Relaxed structures: Cs2K2ZnSb2

In Cs2K2ZnSb2, one Sb atom in 8 was replaced by Ge, As or Te. All runs used one cell of 28 atoms, in which the atoms and the lattice relaxed.

Cs2K2ZnSb2 (R-3m), relaxed in SG4 (VASP):
{"group": "R-3m", "cell": {"a": 6.267, "c": 28.429}, "sites": [["Cs", "6c", 0, 0, 0.3747], ["K", "6c", 0, 0, 0.2093], ["Sb", "6c", 0, 0, 0.0873], ["Zn", "3a", 0, 0, 0]]}

Cs2K2ZnSb2 (R-3m), relaxed in r2SCAN+rVV10 (our DFT code):
{"group": "R-3m", "cell": {"a": 6.268, "c": 28.393}, "sites": [["Cs", "6c", 0, 0, 0.3718], ["K", "6c", 0, 0, 0.2087], ["Sb", "6c", 0, 0, 0.087], ["Zn", "3a", 0, 0, 0]]}

Cs2K2ZnSb2 (R-3m), relaxed in PBE0 (VASP):
{"group": "R-3m", "cell": {"a": 6.365, "c": 28.601}, "sites": [["Cs", "6c", 0, 0, 0.3778], ["K", "6c", 0, 0, 0.2087], ["Sb", "6c", 0, 0, 0.0872], ["Zn", "3a", 0, 0, 0]]}

Ge substituting for Sb in Cs2K2ZnSb2 (R-3m), 1 in 8, spin-polarized, relaxed in r2SCAN (our DFT code):
{"group": "R3m", "cell": {"a": 12.679, "c": 28.523}, "sites": [["Cs", "3a", 0, 0, 0.3731], ["Cs", "3a", 0, 0, 0.6284], ["Cs", "9b", 0.0001, 0.5001, 0.3746], ["Cs", "9b", 0.0045, 0.5022, 0.625], ["Ge", "3a", 0, 0, 0.9142], ["K", "3a", 0, 0, 0.2077], ["K", "3a", 0, 0, 0.7947], ["K", "9b", 0.0004, 0.5002, 0.7912], ["K", "9b", 0.0033, 0.5016, 0.2085], ["Sb", "3a", 0, 0, 0.0847], ["Sb", "9b", 0.0003, 0.5002, 0.0872], ["Sb", "9b", 0.1668, 0.3336, 0.2467], ["Zn", "3a", 0, 0, 0.9966], ["Zn", "9b", 0.0009, 0.5004, 0.0003]]}

Ge substituting for Sb in Cs2K2ZnSb2 (R-3m), 1 in 8, spin-polarized, relaxed in PBEsol (our DFT code):
{"group": "R3m", "cell": {"a": 12.466, "c": 28.286}, "sites": [["Cs", "3a", 0, 0, 0.1264], ["Cs", "3a", 0, 0, 0.8736], ["Cs", "9b", 0.0001, 0.5001, 0.8756], ["Cs", "9b", 0.0045, 0.5023, 0.124], ["Ge", "3a", 0, 0, 0.4137], ["K", "3a", 0, 0, 0.2941], ["K", "3a", 0, 0, 0.7084], ["K", "9b", 0.0001, 0.5, 0.2908], ["K", "9b", 0.0018, 0.5009, 0.7091], ["Sb", "3a", 0, 0, 0.5855], ["Sb", "9b", 0.0006, 0.5003, 0.5878], ["Sb", "9b", 0.1667, 0.3333, 0.7462], ["Zn", "3a", 0, 0, 0.4968], ["Zn", "9b", 0.0008, 0.5004, 0.5004]]}

Ge substituting for Sb in Cs2K2ZnSb2 (R-3m), 1 in 8, spin-polarized, relaxed in r2SCAN+rVV10 (our DFT code):
{"group": "R3m", "cell": {"a": 12.516, "c": 28.317}, "sites": [["Cs", "3a", 0, 0, 0.1299], ["Cs", "3a", 0, 0, 0.871], ["Cs", "9b", 0.0003, 0.5001, 0.8728], ["Cs", "9b", 0.0042, 0.5021, 0.1269], ["Ge", "3a", 0, 0, 0.4138], ["K", "3a", 0, 0, 0.2942], ["K", "3a", 0, 0, 0.708], ["K", "9b", 0.0018, 0.5009, 0.709], ["K", "9b", 0.1667, 0.3334, 0.6242], ["Sb", "3a", 0, 0, 0.5851], ["Sb", "9b", 0.0004, 0.5002, 0.5875], ["Sb", "9b", 0.1668, 0.3337, 0.7464], ["Zn", "3a", 0, 0, 0.4967], ["Zn", "9b", 0.0008, 0.5004, 0.5003]]}

Ge substituting for Sb in Cs2K2ZnSb2 (R-3m), 1 in 8, spin-polarized, relaxed in PBE0 (VASP):
{"group": "R3m", "cell": {"a": 12.703, "c": 28.549}, "sites": [["Cs", "3a", 0, 0, 0.376], ["Cs", "3a", 0, 0, 0.6256], ["Cs", "9b", 0.005, 0.5025, 0.6209], ["Cs", "9b", 0.1669, 0.3337, 0.7123], ["Ge", "3a", 0, 0, 0.9135], ["K", "3a", 0, 0, 0.2078], ["K", "3a", 0, 0, 0.7945], ["K", "9b", 0.0006, 0.5003, 0.7909], ["K", "9b", 0.0064, 0.5032, 0.2085], ["Sb", "3a", 0, 0, 0.0855], ["Sb", "9b", 0, 0.5, 0.9129], ["Sb", "9b", 0.0004, 0.5002, 0.0875], ["Zn", "3a", 0, 0, 0.9971], ["Zn", "9b", 0.0009, 0.5005, 0.0003]]}

Ge substituting for Sb in Cs2K2ZnSb2 (R-3m), 1 in 8, spin-polarized, relaxed in HSE06 (VASP):
{"group": "R3m", "cell": {"a": 12.742, "c": 28.63}, "sites": [["Cs", "3a", 0, 0, 0.3765], ["Cs", "3a", 0, 0, 0.6254], ["Cs", "9b", 0.005, 0.5025, 0.6205], ["Cs", "9b", 0.1669, 0.3338, 0.7127], ["Ge", "3a", 0, 0, 0.9136], ["K", "3a", 0, 0, 0.2077], ["K", "3a", 0, 0, 0.7946], ["K", "9b", 0.0007, 0.5004, 0.7911], ["K", "9b", 0.0068, 0.5034, 0.2083], ["Sb", "3a", 0, 0, 0.0854], ["Sb", "9b", 0.0005, 0.5002, 0.0874], ["Sb", "9b", 0.1667, 0.3334, 0.2464], ["Zn", "3a", 0, 0, 0.9971], ["Zn", "9b", 0.001, 0.5005, 0.0003]]}

As substituting for Sb in Cs2K2ZnSb2 (R-3m), 1 in 8, relaxed in r2SCAN (our DFT code):
{"group": "R3m", "cell": {"a": 12.647, "c": 28.342}, "sites": [["As", "3a", 0, 0, 0.9136], ["Cs", "3a", 0, 0, 0.3717], ["Cs", "3a", 0, 0, 0.6263], ["Cs", "9b", 0.0018, 0.5009, 0.3744], ["Cs", "9b", 0.007, 0.5035, 0.6247], ["K", "3a", 0, 0, 0.2064], ["K", "3a", 0, 0, 0.7968], ["K", "9b", 0.1679, 0.3358, 0.1245], ["K", "9b", 0.1699, 0.3398, 0.5435], ["Sb", "3a", 0, 0, 0.0823], ["Sb", "9b", 0.0012, 0.5006, 0.9135], ["Sb", "9b", 0.1667, 0.3334, 0.4216], ["Zn", "3a", 0, 0, 0.9943], ["Zn", "9b", 0.0009, 0.5005, 0.0009]]}

As substituting for Sb in Cs2K2ZnSb2 (R-3m), 1 in 8, relaxed in PBEsol (our DFT code):
{"group": "R3m", "cell": {"a": 12.437, "c": 28.109}, "sites": [["As", "3a", 0, 0, 0.413], ["Cs", "3a", 0, 0, 0.124], ["Cs", "3a", 0, 0, 0.8728], ["Cs", "9b", 0.0022, 0.5011, 0.8753], ["Cs", "9b", 0.0064, 0.5032, 0.1242], ["K", "3a", 0, 0, 0.2959], ["K", "3a", 0, 0, 0.707], ["K", "9b", 0.1677, 0.3354, 0.624], ["K", "9b", 0.1704, 0.3408, 0.0439], ["Sb", "3a", 0, 0, 0.583], ["Sb", "9b", 0.0003, 0.5002, 0.5888], ["Sb", "9b", 0.0015, 0.5008, 0.4129], ["Zn", "3a", 0, 0, 0.4944], ["Zn", "9b", 0.0007, 0.5003, 0.5009]]}

As substituting for Sb in Cs2K2ZnSb2 (R-3m), 1 in 8, relaxed in r2SCAN+rVV10 (our DFT code):
{"group": "R3m", "cell": {"a": 12.49, "c": 28.14}, "sites": [["As", "3a", 0, 0, 0.4133], ["Cs", "3a", 0, 0, 0.1269], ["Cs", "3a", 0, 0, 0.87], ["Cs", "9b", 0.002, 0.501, 0.8724], ["Cs", "9b", 0.0064, 0.5032, 0.1268], ["K", "3a", 0, 0, 0.2961], ["K", "3a", 0, 0, 0.7066], ["K", "9b", 0.1677, 0.3354, 0.6242], ["K", "9b", 0.1708, 0.3416, 0.0439], ["Sb", "3a", 0, 0, 0.5828], ["Sb", "9b", 0.0001, 0.5001, 0.5886], ["Sb", "9b", 0.0015, 0.5008, 0.4131], ["Zn", "3a", 0, 0, 0.4944], ["Zn", "9b", 0.0008, 0.5004, 0.5009]]}

As substituting for Sb in Cs2K2ZnSb2 (R-3m), 1 in 8, relaxed in PBE0 (VASP):
{"group": "R3m", "cell": {"a": 12.677, "c": 28.354}, "sites": [["As", "3a", 0, 0, 0.9132], ["Cs", "3a", 0, 0, 0.3756], ["Cs", "3a", 0, 0, 0.6219], ["Cs", "9b", 0.002, 0.501, 0.3785], ["Cs", "9b", 0.0073, 0.5036, 0.6207], ["K", "3a", 0, 0, 0.2068], ["K", "3a", 0, 0, 0.7967], ["K", "9b", 0.1679, 0.3358, 0.1242], ["K", "9b", 0.1695, 0.3391, 0.5436], ["Sb", "3a", 0, 0, 0.0828], ["Sb", "9b", 0.0003, 0.5001, 0.0887], ["Sb", "9b", 0.0013, 0.5007, 0.913], ["Zn", "3a", 0, 0, 0.9944], ["Zn", "9b", 0.0009, 0.5004, 0.0009]]}

As substituting for Sb in Cs2K2ZnSb2 (R-3m), 1 in 8, relaxed in HSE06 (VASP):
{"group": "R3m", "cell": {"a": 12.71, "c": 28.423}, "sites": [["As", "3a", 0, 0, 0.9132], ["Cs", "3a", 0, 0, 0.376], ["Cs", "3a", 0, 0, 0.6219], ["Cs", "9b", 0.0019, 0.5009, 0.3789], ["Cs", "9b", 0.0073, 0.5037, 0.6202], ["K", "3a", 0, 0, 0.2067], ["K", "3a", 0, 0, 0.7969], ["K", "9b", 0.1679, 0.3358, 0.1242], ["K", "9b", 0.1692, 0.3385, 0.5435], ["Sb", "3a", 0, 0, 0.0828], ["Sb", "9b", 0.0002, 0.5001, 0.0886], ["Sb", "9b", 0.0012, 0.5006, 0.9131], ["Zn", "3a", 0, 0, 0.9944], ["Zn", "9b", 0.0009, 0.5005, 0.0008]]}

Te substituting for Sb in Cs2K2ZnSb2 (R-3m), 1 in 8, relaxed in r2SCAN (our DFT code) (doubtful: the k-mesh, or the interpolation on it, may be too coarse):
{"group": "R3m", "cell": {"a": 12.732, "c": 28.952}, "sites": [["Cs", "3a", 0, 0, 0.3733], ["Cs", "3a", 0, 0, 0.6298], ["Cs", "9b", 0.0012, 0.5006, 0.6225], ["Cs", "9b", 0.0014, 0.5007, 0.3782], ["K", "3a", 0, 0, 0.2092], ["K", "3a", 0, 0, 0.7891], ["K", "9b", 0.0117, 0.5058, 0.2062], ["K", "9b", 0.167, 0.3339, 0.1257], ["Sb", "3a", 0, 0, 0.0867], ["Sb", "9b", 0.0013, 0.5007, 0.0861], ["Sb", "9b", 0.1676, 0.3351, 0.2476], ["Te", "3a", 0, 0, 0.9115], ["Zn", "3a", 0, 0, 0.0011], ["Zn", "9b", 0.0007, 0.5003, 0.0002]]}

Te substituting for Sb in Cs2K2ZnSb2 (R-3m), 1 in 8, relaxed in PBEsol (our DFT code) (doubtful: the k-mesh, or the interpolation on it, may be too coarse):
{"group": "R3m", "cell": {"a": 12.508, "c": 28.726}, "sites": [["Cs", "3a", 0, 0, 0.1286], ["Cs", "3a", 0, 0, 0.8743], ["Cs", "9b", 0.001, 0.5005, 0.1221], ["Cs", "9b", 0.0014, 0.5007, 0.8786], ["K", "3a", 0, 0, 0.2887], ["K", "3a", 0, 0, 0.7096], ["K", "9b", 0.0108, 0.5054, 0.7066], ["K", "9b", 0.167, 0.3339, 0.6252], ["Sb", "3a", 0, 0, 0.5871], ["Sb", "9b", 0.0011, 0.5006, 0.5867], ["Sb", "9b", 0.1673, 0.3346, 0.7471], ["Te", "3a", 0, 0, 0.4112], ["Zn", "3a", 0, 0, 0.501], ["Zn", "9b", 0.0006, 0.5003, 0.5002]]}

Te substituting for Sb in Cs2K2ZnSb2 (R-3m), 1 in 8, relaxed in SG4 (VASP) (doubtful: the k-mesh, or the interpolation on it, may be too coarse):
{"group": "R3m", "cell": {"a": 12.565, "c": 28.801}, "sites": [["Cs", "3a", 0, 0, 0.3744], ["Cs", "3a", 0, 0, 0.6287], ["Cs", "9b", 0.0005, 0.5002, 0.6221], ["Cs", "9b", 0.0016, 0.5008, 0.3788], ["K", "3a", 0, 0, 0.2097], ["K", "3a", 0, 0, 0.7885], ["K", "9b", 0.0116, 0.5058, 0.2069], ["K", "9b", 0.1668, 0.3336, 0.1248], ["Sb", "3a", 0, 0, 0.0866], ["Sb", "9b", 0.0011, 0.5006, 0.0867], ["Sb", "9b", 0.1674, 0.3347, 0.2471], ["Te", "3a", 0, 0, 0.9116], ["Zn", "3a", 0, 0, 0.0008], ["Zn", "9b", 0.0006, 0.5003, 0.0003]]}

Te substituting for Sb in Cs2K2ZnSb2 (R-3m), 1 in 8, relaxed in r2SCAN+rVV10 (our DFT code) (doubtful: the k-mesh, or the interpolation on it, may be too coarse):
{"group": "R3m", "cell": {"a": 12.554, "c": 28.738}, "sites": [["Cs", "3a", 0, 0, 0.1311], ["Cs", "3a", 0, 0, 0.8713], ["Cs", "9b", 0.0014, 0.5007, 0.125], ["Cs", "9b", 0.0016, 0.5008, 0.8757], ["K", "3a", 0, 0, 0.2886], ["K", "3a", 0, 0, 0.7094], ["K", "9b", 0.0096, 0.5048, 0.7067], ["K", "9b", 0.1671, 0.3342, 0.6255], ["Sb", "3a", 0, 0, 0.5867], ["Sb", "9b", 0.0014, 0.5007, 0.5865], ["Sb", "9b", 0.1674, 0.3348, 0.7473], ["Te", "3a", 0, 0, 0.411], ["Zn", "3a", 0, 0, 0.5009], ["Zn", "9b", 0.0009, 0.5005, 0.5003]]}

Te substituting for Sb in Cs2K2ZnSb2 (R-3m), 1 in 8, relaxed in HSE06 (VASP) (doubtful: the k-mesh, or the interpolation on it, may be too coarse):
{"group": "R3m", "cell": {"a": 12.82, "c": 29.008}, "sites": [["Cs", "3a", 0, 0, 0.3779], ["Cs", "3a", 0, 0, 0.6265], ["Cs", "9b", 0.0007, 0.5003, 0.6178], ["Cs", "9b", 0.001, 0.5005, 0.3827], ["K", "3a", 0, 0, 0.2093], ["K", "3a", 0, 0, 0.7891], ["K", "9b", 0.0148, 0.5074, 0.2063], ["K", "9b", 0.1669, 0.3339, 0.1252], ["Sb", "3a", 0, 0, 0.0869], ["Sb", "9b", 0.0008, 0.5004, 0.0866], ["Sb", "9b", 0.1676, 0.3351, 0.2471], ["Te", "3a", 0, 0, 0.9117], ["Zn", "3a", 0, 0, 0.0011], ["Zn", "9b", 0.0006, 0.5003, 0.0002]]}
